Relaxed structures: ZnGa2Se4

In ZnGa2Se4, every Zn atom was replaced by Mg, Ca, Cd or Hg. Each began in the structure of ZnGa2Se4, and the atoms and the lattice relaxed within its symmetry.

ZnGa2Se4 (P-42m), relaxed in PBEsol+D3(BJ) (GPAW):
{"group": "P-42m", "cell": {"a": 5.38, "c": 5.468}, "sites": [["Ga", "2f", 0, 0.5, 0.5], ["Se", "4n", 0.2727, 0.2727, 0.2276], ["Zn", "1a", 0, 0, 0]]}

ZnGa2Se4 (P-42m), relaxed in r2SCAN+D3(BJ) (VASP):
{"group": "P-42m", "cell": {"a": 5.436, "c": 5.582}, "sites": [["Ga", "2f", 0, 0.5, 0.5], ["Se", "4n", 0.2674, 0.2674, 0.2371], ["Zn", "1a", 0, 0, 0]]}

ZnGa2Se4 (P-42m), relaxed in TM (VASP):
{"group": "P-42m", "cell": {"a": 5.436, "c": 5.552}, "sites": [["Ga", "2f", 0, 0.5, 0.5], ["Se", "4n", 0.2691, 0.2691, 0.2345], ["Zn", "1a", 0, 0, 0]]}

ZnGa2Se4 (P-42m), relaxed in HISS (our DFT code):
{"group": "P-42m", "cell": {"a": 5.436, "c": 5.627}, "sites": [["Ga", "2f", 0, 0.5, 0.5], ["Se", "4n", 0.2653, 0.2653, 0.2419], ["Zn", "1a", 0, 0, 0]]}

MgGa2Se4 (P-42m), relaxed in PBEsol+D3(BJ) (GPAW):
{"group": "P-42m", "cell": {"a": 5.421, "c": 5.698}, "sites": [["Ga", "2f", 0, 0.5, 0.5], ["Mg", "1a", 0, 0, 0], ["Se", "4n", 0.2767, 0.2767, 0.2412]]}

MgGa2Se4 (P-42m), relaxed in r2SCAN+D3(BJ) (VASP):
{"group": "P-42m", "cell": {"a": 5.457, "c": 5.847}, "sites": [["Ga", "2f", 0, 0.5, 0.5], ["Mg", "1a", 0, 0, 0], ["Se", "4n", 0.2699, 0.2699, 0.2503]]}

MgGa2Se4 (P-42m), relaxed in TM (VASP):
{"group": "P-42m", "cell": {"a": 5.458, "c": 5.827}, "sites": [["Ga", "2f", 0, 0.5, 0.5], ["Mg", "1a", 0, 0, 0], ["Se", "4n", 0.2718, 0.2718, 0.2483]]}

MgGa2Se4 (P-42m), relaxed in HISS (our DFT code):
{"group": "P-42m", "cell": {"a": 5.454, "c": 5.919}, "sites": [["Ga", "2f", 0, 0.5, 0.5], ["Mg", "1a", 0, 0, 0], ["Se", "4n", 0.2675, 0.2675, 0.2558]]}

MgGa2Se4 (P-42m), relaxed in LDA (CP2K):
{"group": "P-42m", "cell": {"a": 5.43, "c": 5.738}, "sites": [["Ga", "2f", 0, 0.5, 0.5], ["Mg", "1a", 0, 0, 0], ["Se", "4n", 0.2763, 0.2763, 0.2449]]}

CaGa2Se4 (P-42m), relaxed in PBEsol (our DFT code):
{"group": "P-42m", "cell": {"a": 5.44, "c": 6.699}, "sites": [["Ca", "1a", 0, 0, 0], ["Ga", "2f", 0, 0.5, 0.5], ["Se", "4n", 0.2704, 0.2704, 0.2811]]}

CaGa2Se4 (P-42m), relaxed in r2SCAN (our DFT code):
{"group": "P-42m", "cell": {"a": 5.476, "c": 6.761}, "sites": [["Ca", "1a", 0, 0, 0], ["Ga", "2f", 0, 0.5, 0.5], ["Se", "4n", 0.2673, 0.2673, 0.2844]]}

CaGa2Se4 (P-42m), relaxed in PBEsol+D3(BJ) (GPAW):
{"group": "P-42m", "cell": {"a": 5.399, "c": 6.574}, "sites": [["Ca", "1a", 0, 0, 0], ["Ga", "2f", 0, 0.5, 0.5], ["Se", "4n", 0.2746, 0.2746, 0.2754]]}

CaGa2Se4 (P-42m), relaxed in r2SCAN+D3(BJ) (VASP):
{"group": "P-42m", "cell": {"a": 5.45, "c": 6.707}, "sites": [["Ca", "1a", 0, 0, 0], ["Ga", "2f", 0, 0.5, 0.5], ["Se", "4n", 0.269, 0.269, 0.2826]]}

CaGa2Se4 (P-42m), relaxed in TM (VASP):
{"group": "P-42m", "cell": {"a": 5.445, "c": 6.721}, "sites": [["Ca", "1a", 0, 0, 0], ["Ga", "2f", 0, 0.5, 0.5], ["Se", "4n", 0.2703, 0.2703, 0.2821]]}

CaGa2Se4 (P-42m), relaxed in HISS (our DFT code):
{"group": "P-42m", "cell": {"a": 5.451, "c": 6.792}, "sites": [["Ca", "1a", 0, 0, 0], ["Ga", "2f", 0, 0.5, 0.5], ["Se", "4n", 0.266, 0.266, 0.2877]]}

CaGa2Se4 (P-42m), relaxed in LDA (CP2K):
{"group": "P-42m", "cell": {"a": 5.408, "c": 6.562}, "sites": [["Ca", "1a", 0, 0, 0], ["Ga", "2f", 0, 0.5, 0.5], ["Se", "4n", 0.2736, 0.2736, 0.2772]]}

CdGa2Se4 (P-42m), relaxed in HSE06 (our DFT code):
{"group": "P-42m", "cell": {"a": 5.516, "c": 6.046}, "sites": [["Cd", "1a", 0, 0, 0], ["Ga", "2f", 0, 0.5, 0.5], ["Se", "4n", 0.2723, 0.2723, 0.2598]]}

CdGa2Se4 (P-42m), relaxed in PBEsol+D3(BJ) (GPAW):
{"group": "P-42m", "cell": {"a": 5.435, "c": 5.76}, "sites": [["Cd", "1a", 0, 0, 0], ["Ga", "2f", 0, 0.5, 0.5], ["Se", "4n", 0.2811, 0.2811, 0.2449]]}

CdGa2Se4 (P-42m), relaxed in r2SCAN+D3(BJ) (VASP):
{"group": "P-42m", "cell": {"a": 5.485, "c": 5.952}, "sites": [["Cd", "1a", 0, 0, 0], ["Ga", "2f", 0, 0.5, 0.5], ["Se", "4n", 0.275, 0.275, 0.2563]]}

CdGa2Se4 (P-42m), relaxed in TM (VASP):
{"group": "P-42m", "cell": {"a": 5.478, "c": 5.92}, "sites": [["Cd", "1a", 0, 0, 0], ["Ga", "2f", 0, 0.5, 0.5], ["Se", "4n", 0.2772, 0.2772, 0.2538]]}

CdGa2Se4 (P-42m), relaxed in HISS (our DFT code):
{"group": "P-42m", "cell": {"a": 5.477, "c": 6.01}, "sites": [["Cd", "1a", 0, 0, 0], ["Ga", "2f", 0, 0.5, 0.5], ["Se", "4n", 0.2716, 0.2716, 0.2608]]}

CdGa2Se4 (P-42m), relaxed in LDA (CP2K):
{"group": "P-42m", "cell": {"a": 5.441, "c": 5.822}, "sites": [["Cd", "1a", 0, 0, 0], ["Ga", "2f", 0, 0.5, 0.5], ["Se", "4n", 0.2793, 0.2793, 0.2496]]}

HgGa2Se4 (P-42m), relaxed in HSE06 (our DFT code):
{"group": "P-42m", "cell": {"a": 5.517, "c": 6.049}, "sites": [["Ga", "2f", 0, 0.5, 0.5], ["Hg", "1a", 0, 0, 0], ["Se", "4n", 0.2739, 0.2739, 0.2601]]}

HgGa2Se4 (P-42m), relaxed in PBEsol (our DFT code):
{"group": "P-42m", "cell": {"a": 5.475, "c": 5.933}, "sites": [["Ga", "2f", 0, 0.5, 0.5], ["Hg", "1a", 0, 0, 0], ["Se", "4n", 0.2791, 0.2791, 0.2534]]}

HgGa2Se4 (P-42m), relaxed in r2SCAN (our DFT code):
{"group": "P-42m", "cell": {"a": 5.509, "c": 6.033}, "sites": [["Ga", "2f", 0, 0.5, 0.5], ["Hg", "1a", 0, 0, 0], ["Se", "4n", 0.2752, 0.2752, 0.2594]]}

HgGa2Se4 (P-42m), relaxed in PBEsol+D3(BJ) (GPAW):
{"group": "P-42m", "cell": {"a": 5.436, "c": 5.807}, "sites": [["Ga", "2f", 0, 0.5, 0.5], ["Hg", "1a", 0, 0, 0], ["Se", "4n", 0.2833, 0.2833, 0.2471]]}

HgGa2Se4 (P-42m), relaxed in r2SCAN+D3(BJ) (VASP):
{"group": "P-42m", "cell": {"a": 5.485, "c": 5.971}, "sites": [["Ga", "2f", 0, 0.5, 0.5], ["Hg", "1a", 0, 0, 0], ["Se", "4n", 0.2771, 0.2771, 0.2572]]}

HgGa2Se4 (P-42m), relaxed in TM (VASP):
{"group": "P-42m", "cell": {"a": 5.48, "c": 5.946}, "sites": [["Ga", "2f", 0, 0.5, 0.5], ["Hg", "1a", 0, 0, 0], ["Se", "4n", 0.2791, 0.2791, 0.255]]}

HgGa2Se4 (P-42m), relaxed in HISS (our DFT code):
{"group": "P-42m", "cell": {"a": 5.48, "c": 6.001}, "sites": [["Ga", "2f", 0, 0.5, 0.5], ["Hg", "1a", 0, 0, 0], ["Se", "4n", 0.2731, 0.2731, 0.2607]]}

CdGa2Se4 (P-42m), held on the lattice of ZnGa2Se4, relaxed in HSE06 (our DFT code):
{"group": "P-42m", "cell": {"a": 5.474, "c": 5.668}, "sites": [["Cd", "1a", 0, 0, 0], ["Ga", "2f", 0, 0.5, 0.5], ["Se", "4n", 0.2789, 0.2789, 0.2487]]}

CdGa2Se4 (P-42m), held on the lattice of ZnGa2Se4, relaxed in PBEsol (our DFT code):
{"group": "P-42m", "cell": {"a": 5.428, "c": 5.553}, "sites": [["Cd", "1a", 0, 0, 0], ["Ga", "2f", 0, 0.5, 0.5], ["Se", "4n", 0.2837, 0.2837, 0.2412]]}

CdGa2Se4 (P-42m), held on the lattice of ZnGa2Se4, relaxed in r2SCAN (our DFT code):
{"group": "P-42m", "cell": {"a": 5.463, "c": 5.629}, "sites": [["Cd", "1a", 0, 0, 0], ["Ga", "2f", 0, 0.5, 0.5], ["Se", "4n", 0.2796, 0.2796, 0.2474]]}

CdGa2Se4 (P-42m), held on the lattice of ZnGa2Se4, relaxed in PBEsol+D3(BJ) (GPAW):
{"group": "P-42m", "cell": {"a": 5.38, "c": 5.468}, "sites": [["Cd", "1a", 0, 0, 0], ["Ga", "2f", 0, 0.5, 0.5], ["Se", "4n", 0.2868, 0.2868, 0.2351]]}

CdGa2Se4 (P-42m), held on the lattice of ZnGa2Se4, relaxed in r2SCAN+D3(BJ) (VASP):
{"group": "P-42m", "cell": {"a": 5.435, "c": 5.582}, "sites": [["Cd", "1a", 0, 0, 0], ["Ga", "2f", 0, 0.5, 0.5], ["Se", "4n", 0.2814, 0.2814, 0.2455]]}

CdGa2Se4 (P-42m), held on the lattice of ZnGa2Se4, relaxed in TM (VASP):
{"group": "P-42m", "cell": {"a": 5.436, "c": 5.552}, "sites": [["Cd", "1a", 0, 0, 0], ["Ga", "2f", 0, 0.5, 0.5], ["Se", "4n", 0.2834, 0.2834, 0.2429]]}

CdGa2Se4 (P-42m), held on the lattice of ZnGa2Se4, relaxed in HISS (our DFT code):
{"group": "P-42m", "cell": {"a": 5.437, "c": 5.626}, "sites": [["Cd", "1a", 0, 0, 0], ["Ga", "2f", 0, 0.5, 0.5], ["Se", "4n", 0.2783, 0.2783, 0.2495]]}

CdGa2Se4 (P-42m), held on the lattice of ZnGa2Se4, relaxed in LDA (CP2K):
{"group": "P-42m", "cell": {"a": 5.39, "c": 5.499}, "sites": [["Cd", "1a", 0, 0, 0], ["Ga", "2f", 0, 0.5, 0.5], ["Se", "4n", 0.2851, 0.2851, 0.2393]]}
